Relaxed structures: VIr

A uniaxial stress strained VIr along [010]. Positive strain is tensile. The atoms and the rest of the lattice relaxed, so that the only stress is the imposed one.

VIr (Cmmm), relaxed in SG4 (VASP):
{"group": "Cmmm", "cell": {"a": 5.765, "b": 6.677, "c": 2.782}, "sites": [["Ir", "4j", 0, 0.2845, 0.5], ["V", "4g", 0.2043, 0, 0]]}

VIr (Cmmm), -2.4% uniaxial strain along [010], relaxed in r2SCAN (our DFT code):
{"group": "Cmmm", "cell": {"a": 5.807, "b": 6.566, "c": 2.824}, "sites": [["Ir", "4j", 0, 0.2845, 0.5], ["V", "4g", 0.2011, 0, 0]]}

VIr (Cmmm), -2.4% uniaxial strain along [010], relaxed in PBEsol (our DFT code):
{"group": "Cmmm", "cell": {"a": 5.845, "b": 6.512, "c": 2.789}, "sites": [["Ir", "4j", 0, 0.2861, 0.5], ["V", "4g", 0.2025, 0, 0]]}

VIr (Cmmm), -2.4% uniaxial strain along [010], relaxed in SG4 (VASP):
{"group": "Cmmm", "cell": {"a": 5.843, "b": 6.518, "c": 2.792}, "sites": [["Ir", "4j", 0, 0.286, 0.5], ["V", "4g", 0.2031, 0, 0]]}

VIr (Cmmm), -2.4% uniaxial strain along [010], relaxed in HSE06 (our DFT code):
{"group": "Cmmm", "cell": {"a": 5.721, "b": 6.543, "c": 2.843}, "sites": [["Ir", "4j", 0, 0.2831, 0.5], ["V", "4g", 0.1986, 0, 0]]}

VIr (Cmmm), -1.2% uniaxial strain along [010], relaxed in r2SCAN (our DFT code):
{"group": "Cmmm", "cell": {"a": 5.776, "b": 6.647, "c": 2.817}, "sites": [["Ir", "4j", 0, 0.2839, 0.5], ["V", "4g", 0.2019, 0, 0]]}

VIr (Cmmm), -1.2% uniaxial strain along [010], relaxed in PBEsol (our DFT code):
{"group": "Cmmm", "cell": {"a": 5.803, "b": 6.592, "c": 2.785}, "sites": [["Ir", "4j", 0, 0.2853, 0.5], ["V", "4g", 0.2031, 0, 0]]}

VIr (Cmmm), -1.2% uniaxial strain along [010], relaxed in SG4 (VASP):
{"group": "Cmmm", "cell": {"a": 5.803, "b": 6.598, "c": 2.787}, "sites": [["Ir", "4j", 0, 0.2852, 0.5], ["V", "4g", 0.2037, 0, 0]]}

VIr (Cmmm), -1.2% uniaxial strain along [010], relaxed in HSE06 (our DFT code):
{"group": "Cmmm", "cell": {"a": 5.695, "b": 6.623, "c": 2.834}, "sites": [["Ir", "4j", 0, 0.2829, 0.5], ["V", "4g", 0.1996, 0, 0]]}

VIr (Cmmm), +1.2% uniaxial strain along [010], relaxed in r2SCAN (our DFT code):
{"group": "Cmmm", "cell": {"a": 5.713, "b": 6.809, "c": 2.803}, "sites": [["Ir", "4j", 0, 0.2827, 0.5], ["V", "4g", 0.2038, 0, 0]]}

VIr (Cmmm), +1.2% uniaxial strain along [010], relaxed in PBEsol (our DFT code):
{"group": "Cmmm", "cell": {"a": 5.729, "b": 6.752, "c": 2.774}, "sites": [["Ir", "4j", 0, 0.2837, 0.5], ["V", "4g", 0.2046, 0, 0]]}

VIr (Cmmm), +1.2% uniaxial strain along [010], relaxed in SG4 (VASP):
{"group": "Cmmm", "cell": {"a": 5.73, "b": 6.758, "c": 2.776}, "sites": [["Ir", "4j", 0, 0.2836, 0.5], ["V", "4g", 0.2052, 0, 0]]}

VIr (Cmmm), +1.2% uniaxial strain along [010], relaxed in HSE06 (our DFT code):
{"group": "Cmmm", "cell": {"a": 5.644, "b": 6.784, "c": 2.82}, "sites": [["Ir", "4j", 0, 0.2821, 0.5], ["V", "4g", 0.2016, 0, 0]]}

VIr (Cmmm), +2.4% uniaxial strain along [010], relaxed in r2SCAN (our DFT code):
{"group": "Cmmm", "cell": {"a": 5.683, "b": 6.889, "c": 2.797}, "sites": [["Ir", "4j", 0, 0.2819, 0.5], ["V", "4g", 0.2049, 0, 0]]}

VIr (Cmmm), +2.4% uniaxial strain along [010], relaxed in PBEsol (our DFT code):
{"group": "Cmmm", "cell": {"a": 5.695, "b": 6.832, "c": 2.769}, "sites": [["Ir", "4j", 0, 0.2827, 0.5], ["V", "4g", 0.2057, 0, 0]]}

VIr (Cmmm), +2.4% uniaxial strain along [010], relaxed in SG4 (VASP):
{"group": "Cmmm", "cell": {"a": 5.696, "b": 6.838, "c": 2.771}, "sites": [["Ir", "4j", 0, 0.2826, 0.5], ["V", "4g", 0.2063, 0, 0]]}

VIr (Cmmm), +2.4% uniaxial strain along [010], relaxed in HSE06 (our DFT code):
{"group": "Cmmm", "cell": {"a": 5.619, "b": 6.864, "c": 2.813}, "sites": [["Ir", "4j", 0, 0.2816, 0.5], ["V", "4g", 0.2027, 0, 0]]}

VIr (Cmmm), +2.4% uniaxial strain along [010], relaxed in HSE12s (our DFT code):
{"group": "Cmmm", "cell": {"a": 5.594, "b": 6.847, "c": 2.812}, "sites": [["Ir", "4j", 0, 0.2814, 0.5], ["V", "4g", 0.202, 0, 0]]}

VIr (Cmmm), +2.4% uniaxial strain along [010], relaxed in LDA (SIESTA):
{"group": "Cmmm", "cell": {"a": 5.663, "b": 6.787, "c": 2.749}, "sites": [["Ir", "4j", 0, 0.2828, 0.5], ["V", "4g", 0.2055, 0, 0]]}

VIr (Cmmm), +2.4% uniaxial strain along [010], other dimensions held, relaxed in r2SCAN (our DFT code):
{"group": "Cmmm", "cell": {"a": 5.744, "b": 6.889, "c": 2.81}, "sites": [["Ir", "4j", 0, 0.2823, 0.5], ["V", "4g", 0.204, 0, 0]]}

VIr (Cmmm), +2.4% uniaxial strain along [010], other dimensions held, relaxed in PBEsol (our DFT code):
{"group": "Cmmm", "cell": {"a": 5.765, "b": 6.832, "c": 2.78}, "sites": [["Ir", "4j", 0, 0.2833, 0.5], ["V", "4g", 0.2049, 0, 0]]}

VIr (Cmmm), +2.4% uniaxial strain along [010], other dimensions held, relaxed in SG4 (VASP):
{"group": "Cmmm", "cell": {"a": 5.764, "b": 6.838, "c": 2.782}, "sites": [["Ir", "4j", 0, 0.2833, 0.5], ["V", "4g", 0.2055, 0, 0]]}

VIr (Cmmm), +2.4% uniaxial strain along [010], other dimensions held, relaxed in HSE06 (our DFT code):
{"group": "Cmmm", "cell": {"a": 5.67, "b": 6.864, "c": 2.826}, "sites": [["Ir", "4j", 0, 0.2817, 0.5], ["V", "4g", 0.2017, 0, 0]]}
